Orthorhombic Rb2PdF3Cl from first principles

The starting structure is a calculated one from the Open Quantum Materials Database.

We optimised the atoms and lattice with plane-wave HSE06, keeping the symmetry. We then ran r2SCAN+SOC on the result. For comparison we relaxed it with r2SCAN and the machine-learned potential PET-MAD-S 1.6.

Computing times, on virtual CPUs of a shared AMD EPYC server
Method | k-points | One run
HSE06 | 7×4×4 | 76 s on 2 CPUs
r2SCAN | 7×4×4 | 40 s on 1 CPU
r2SCAN+SOC | 7×4×4 | 78 s on 1 CPU
HISS | 4×3×3 | 47 s on 1 CPU
PET-MAD-S 1.6 | n/a | under 1 s on 1 CPU
One run is the wall time to compute the 7-atom cell from scratch, at fixed geometry with those k-points, plus any analysis of its bands, orbitals and charges, which differs between methods.

data_Rb2PdF3Cl
_symmetry_space_group_name_H-M 'Amm2'
_symmetry_Int_Tables_number 38
_cell_length_a 3.867
_cell_length_b 10.014
_cell_length_c 8.509
_cell_angle_alpha 90
_cell_angle_beta 90
_cell_angle_gamma 90
loop_
_atom_site_label
_atom_site_fract_x
_atom_site_fract_y
_atom_site_fract_z
F1 0.5 0 0.0375
F2 0.5 0.1962 0.2668
Cl1 0.5 0 0.5394
Rb1 0 0.2193 0.0002
Pd1 0.5 0 0.2725

Rb has 6 F at 2.90 to 2.99 Å; Pd has 1 Cl at 2.27 and 3 F at 1.97 to 2.00 Å.

Property | Method and value
Band gap (eV) | HSE06 gives 3.72, r2SCAN gives 1.95, r2SCAN+SOC gives 2.01
Formation energy (eV/atom) | HSE06 gives −2.120, r2SCAN gives −2.195, PET-MAD-S 1.6 gives −2.211
Volume per atom (Å³) | HSE06 gives 23.54, r2SCAN gives 22.43, PET-MAD-S 1.6 gives 22.21
Bulk modulus (GPa) | PET-MAD-S 1.6 gives 21
Shear modulus (GPa) | PET-MAD-S 1.6 gives 10
Debye temperature from elasticity (K) | PET-MAD-S 1.6 gives 189

In HSE06 the gap is indirect. The hybrid HISS in a DFT program disagrees on the band gap, giving 4.79 eV.

At 0 K, PBEsol in a DFT program finds no imaginary vibration at the zone centre.